Tetragonal LaLuSb2 from first principles

LaLuSb2 was built from LaYP2 (R-3m) by replacing Y by Lu, then rearranging the Lu and La atoms into a pattern of space group P2/m, then replacing P by Sb.

Method
We optimised the atoms and lattice with plane-wave r2SCAN in VASP, keeping the symmetry. For comparison we relaxed it with PBEsol (VASP) and the machine-learned potential PET-OMat-S.

Computing times, on virtual CPUs of a shared Intel Xeon server
Method | k-points | One run
r2SCAN (VASP) | 9×9×6 | not given
r2SCAN (GPAW) | 9×9×6 | 7.8 min on 4 CPUs
PBEsol (VASP) | 9×9×6 | not given
SCAN (GPAW) | 9×9×6 | 8.1 min on 4 CPUs
HSE06 (VASP) | 8×8×6 | not given
PET-OMat-S | n/a | under 1 s on 1 CPU
One run is the wall time to compute the 4-atom cell from scratch, at fixed geometry with those k-points, plus any analysis of its bands, orbitals and charges, which differs between methods. HSE06 (VASP) takes its exact exchange from every second k-point along each axis.

The density of states is a broadened average over interpolated bands, and can be 20% or more from the value at the Fermi level itself.

Structure
Tetragonal, P4/mmm (No. 123), with a = 4.489 Å, c = 6.336 Å
Sb 1b (0, 0, 1/2), 1c (1/2, 1/2, 0)
Lu 1a (0, 0, 0)
La 1d (1/2, 1/2, 1/2)

Stability
At 0 K, PET-OMat-S finds no imaginary vibration in a supercell of 32 atoms.

Properties
Property | r2SCAN | PBEsol | PET-OMat-S
Formation energy (eV/atom) | −1.311 | −1.074 | −1.079
Volume per atom (Å³) | 31.92 | 30.48 | 31.88
Bulk modulus (GPa) | 59 | 61 | 55
Density of states at E_F (states/eV per atom) | 0.09 | 0.14 | n/a
Shear modulus (GPa) | 37 | 34 | 29
Debye temperature from elasticity (K) | 234 | 225 | 208

It has no band gap in r2SCAN. It has none in HSE06 either. r2SCAN-L in the program VASP has no result, as it failed a test of convergence.